Relaxed structures: Nb2O5

A uniaxial stress strained Nb2O5 along [100]. Positive strain is tensile. The atoms and the rest of the lattice relaxed, so that the only stress is the imposed one.

Nb2O5 (C2/m), -1% uniaxial strain along [100], relaxed in PBEsol (Quantum ESPRESSO) (doubtful):
{"group": "C2/m", "cell": {"a": 12.742, "b": 3.839, "c": 3.968, "beta": 90.63}, "sites": [["Nb", "4i", 0.1475, 0, 0.0665], ["O", "2a", 0, 0, 0], ["O", "4i", 0.1496, 0, 0.5158], ["O", "4i", 0.1841, 0.5, 0.0058]]}

Nb2O5 (C2/m), +1% uniaxial strain along [100], relaxed in PBEsol (Quantum ESPRESSO):
{"group": "C2/m", "cell": {"a": 13.0, "b": 3.804, "c": 3.949, "beta": 90.66}, "sites": [["Nb", "4i", 0.1458, 0, 0.0576], ["O", "2a", 0, 0, 0], ["O", "4i", 0.1483, 0, 0.511], ["O", "4i", 0.1855, 0.5, 0.0016]]}

Nb2O5 (C2/m), +2% uniaxial strain along [100], relaxed in PBEsol (Quantum ESPRESSO):
{"group": "C2/m", "cell": {"a": 13.128, "b": 3.786, "c": 3.941, "beta": 90.66}, "sites": [["Nb", "4i", 0.145, 0, 0.0536], ["O", "2a", 0, 0, 0], ["O", "4i", 0.1475, 0, 0.5089], ["O", "4i", 0.186, 0.5, 0.9997]]}

Nb2O5 (C2/m), +2% uniaxial strain along [100], other dimensions held, relaxed in PBEsol (Quantum ESPRESSO):
{"group": "C2/m", "cell": {"a": 13.128, "b": 3.822, "c": 3.958, "beta": 90.66}, "sites": [["Nb", "4i", 0.1454, 0, 0.0541], ["O", "2a", 0, 0, 0], ["O", "4i", 0.1479, 0, 0.5069], ["O", "4i", 0.1857, 0.5, 0.0008]]}
